Cs2MgAsI (Ima2)

Cs2MgAsI was modelled from Cs2CoAsI (Ima2; itself made from Cs2MnSe2 by substitution) by replacing Co by Mg.

VASP relaxed the cell in LDA, with PBE PAW potentials (Mg, As, I, Cs_sv), a 450 eV cutoff, Gaussian smearing of 0.1 eV. A copy was also relaxed with the machine-learned potential PET-OMat-S.

Computing times, on virtual CPUs of a shared server
Method | k-points | One run
LDA (VASP) | 7×7×7 | 3.2 min on 6 CPUs
PET-OMat-S | n/a | under 1 s on 1 CPU
One run is the wall time to compute the 10-atom cell from scratch, at fixed geometry with those k-points, plus any analysis of its bands, orbitals and charges, which differs between methods.

Spin-orbit coupling is left out of the properties listed below, though the crystal holds I. The formation energy's elemental references include the I2 molecule.

Property | LDA | PET-OMat-S
Band gap (eV) | 1.05 | n/a
Formation energy (eV/atom) | −0.945 | −0.851
Volume per atom (Å³) | 39.84 | 46.52
Bulk modulus (GPa) | n/a | 6
Harmonic-mean electron mass (m_e) | 0.209 | n/a

In LDA the gap is direct; the valence edge is mainly As p; the conduction edge is mainly Cs s, As s and I s.

At 0 K, PET-OMat-S finds no imaginary vibration at the zone centre.

The crystal is orthorhombic (Ima2). Its primitive cell in extended XYZ format, in Å:
10
Lattice="-3.4689 7.3934 3.8831 3.4689 -7.3934 3.8831 3.4689 7.3934 -3.8831" pbc="T T T"
Mg 0 0 6.213
Mg 0 7.393 2.33
As 5.203 1.554 -0.583
As -1.734 5.839 3.3
I 1.734 1.468 4.18
I 1.734 5.925 0.297
Cs 1.734 2.176 0.601
Cs 1.734 -2.296 3.179
Cs 1.734 5.217 4.485
Cs 1.734 9.689 -0.704